Relaxed structures: Mg14ZrNi

One point defect at a time was put into Mg14ZrNi: Mg vacancy (next to 12 Mg); Mg vacancy (next to 10 Mg and 2 Zr). The perfect cell has 32 atoms. Its lattice was held, and the atoms relaxed.

Mg14ZrNi (P-6m2), relaxed in r2SCAN:
{"group": "P-6m2", "cell": {"a": 6.273, "c": 9.959}, "sites": [["Mg", "2i", "2/3", "1/3", 0.2367], ["Mg", "3j", 0.0122, 0.5061, 0], ["Mg", "3k", 0.5031, 0.0061, 0.5], ["Mg", "6n", 0.1586, 0.3173, 0.2619], ["Ni", "1b", 0, 0, 0.5], ["Zr", "1a", 0, 0, 0]]}

Mg14ZrNi (P-6m2), relaxed in PBEsol:
{"group": "P-6m2", "cell": {"a": 6.258, "c": 9.906}, "sites": [["Mg", "2h", "1/3", "2/3", 0.2378], ["Mg", "3j", 0.5058, 0.0116, 0], ["Mg", "3k", 0.006, 0.503, 0.5], ["Mg", "6n", 0.3164, 0.1582, 0.2614], ["Ni", "1b", 0, 0, 0.5], ["Zr", "1a", 0, 0, 0]]}

A neutral Mg vacancy (next to 12 Mg) in Mg14ZrNi (P-6m2), 32-atom cell, relaxed in r2SCAN:
{"group": "P3m1", "cell": {"a": 6.273, "c": 19.919}, "sites": [["Mg", "1a", 0, 0, 0.3806], ["Mg", "1a", 0, 0, 0.6182], ["Mg", "1a", 0, 0, 0.8857], ["Mg", "3d", 0.0128, 0.5064, 0.8701], ["Mg", "3d", 0.0152, 0.5076, 0.3679], ["Mg", "3d", 0.016, 0.508, 0.6311], ["Mg", "3d", 0.0196, 0.5098, 0.1296], ["Mg", "3d", 0.3269, 0.1634, 0.7506], ["Mg", "3d", 0.3274, 0.1637, 0.2481], ["Mg", "3d", 0.3374, 0.1687, 0.0056], ["Mg", "3d", 0.3454, 0.1727, 0.4996], ["Ni", "1b", "1/3", "2/3", 0.2423], ["Ni", "1b", "1/3", "2/3", 0.7498], ["Zr", "1b", "1/3", "2/3", 0.4996], ["Zr", "1b", "1/3", "2/3", 0.9971]]}

A neutral Mg vacancy (next to 12 Mg) in Mg14ZrNi (P-6m2), 32-atom cell, relaxed in PBEsol:
{"group": "P3m1", "cell": {"a": 6.258, "c": 19.812}, "sites": [["Mg", "1a", 0, 0, 0.3798], ["Mg", "1a", 0, 0, 0.6186], ["Mg", "1a", 0, 0, 0.8853], ["Mg", "3d", 0.0139, 0.5069, 0.8706], ["Mg", "3d", 0.0159, 0.508, 0.3679], ["Mg", "3d", 0.0168, 0.5084, 0.6308], ["Mg", "3d", 0.0203, 0.5101, 0.1295], ["Mg", "3d", 0.3267, 0.1634, 0.2477], ["Mg", "3d", 0.3269, 0.1634, 0.7507], ["Mg", "3d", 0.3365, 0.1683, 0.006], ["Mg", "3d", 0.3447, 0.1723, 0.4995], ["Ni", "1b", "1/3", "2/3", 0.2427], ["Ni", "1b", "1/3", "2/3", 0.7499], ["Zr", "1b", "1/3", "2/3", 0.4995], ["Zr", "1b", "1/3", "2/3", 0.9974]]}

A neutral Mg vacancy (next to 10 Mg and 2 Zr) in Mg14ZrNi (P-6m2), 32-atom cell, relaxed in r2SCAN:
{"group": "Amm2", "cell": {"a": 19.919, "b": 6.273, "c": 10.865}, "sites": [["Mg", "2b", 0.5, 0, 0.8255], ["Mg", "4c", 0.0828, 0, 0.9604], ["Mg", "4c", 0.1317, 0, 0.5005], ["Mg", "4c", 0.2481, 0, 0.8306], ["Mg", "4c", 0.3688, 0, 0.4911], ["Mg", "4c", 0.3812, 0, 0.9967], ["Mg", "4d", 0, 0.232, 0.6322], ["Mg", "4e", 0.5, 0.242, 0.5856], ["Mg", "8f", 0.1338, 0.2264, 0.2531], ["Mg", "8f", 0.2492, 0.2419, 0.076], ["Mg", "8f", 0.3685, 0.2378, 0.2511], ["Ni", "4c", 0.2494, 0, 0.3305], ["Zr", "2a", 0, 0, 0.3712], ["Zr", "2b", 0.5, 0, 0.3332]]}

A neutral Mg vacancy (next to 10 Mg and 2 Zr) in Mg14ZrNi (P-6m2), 32-atom cell, relaxed in PBEsol:
{"group": "Amm2", "cell": {"a": 19.812, "b": 6.258, "c": 10.839}, "sites": [["Mg", "2b", 0.5, 0, 0.1741], ["Mg", "4c", 0.0788, 0, 0.0464], ["Mg", "4c", 0.131, 0, 0.498], ["Mg", "4c", 0.2482, 0, 0.169], ["Mg", "4c", 0.3691, 0, 0.5094], ["Mg", "4c", 0.3807, 0, 0.0032], ["Mg", "4d", 0, 0.2323, 0.3664], ["Mg", "4e", 0.5, 0.2424, 0.4145], ["Mg", "8f", 0.134, 0.2252, 0.7456], ["Mg", "8f", 0.2491, 0.242, 0.9242], ["Mg", "8f", 0.3687, 0.2372, 0.7487], ["Ni", "4c", 0.2492, 0, 0.6689], ["Zr", "2a", 0, 0, 0.6276], ["Zr", "2b", 0.5, 0, 0.6668]]}
